Relaxed structures: Cu2SeSO8

In Cu2SeSO8, every Cu atom was replaced by Mn or Cd. Each began in the structure of Cu2SeSO8, and the atoms and the lattice relaxed within its symmetry.

Cd2SeSO8 (Amm2), relaxed in PBEsol (VASP):
{"group": "Amm2", "cell": {"a": 7.203, "b": 5.497, "c": 8.351}, "sites": [["Cd", "4c", 0.2436, 0, 0.9957], ["O", "4c", 0.1716, 0, 0.7351], ["O", "4c", 0.3023, 0, 0.259], ["O", "4d", 0, 0.2226, 0.5338], ["O", "4e", 0.5, 0.2475, 0.4773], ["S", "2a", 0, 0, 0.64], ["Se", "2b", 0.5, 0, 0.3582]]}

Cd2SeSO8 (Amm2), held on the lattice of Cu2SeSO8, relaxed in PBEsol (VASP):
{"group": "Amm2", "cell": {"a": 6.48, "b": 5.386, "c": 7.872}, "sites": [["Cd", "4c", 0.2441, 0, 0.9931], ["O", "4c", 0.191, 0, 0.7165], ["O", "4c", 0.2799, 0, 0.2765], ["O", "4d", 0, 0.2202, 0.5043], ["O", "4e", 0.5, 0.24, 0.5113], ["S", "2a", 0, 0, 0.6191], ["Se", "2b", 0.5, 0, 0.3776]]}
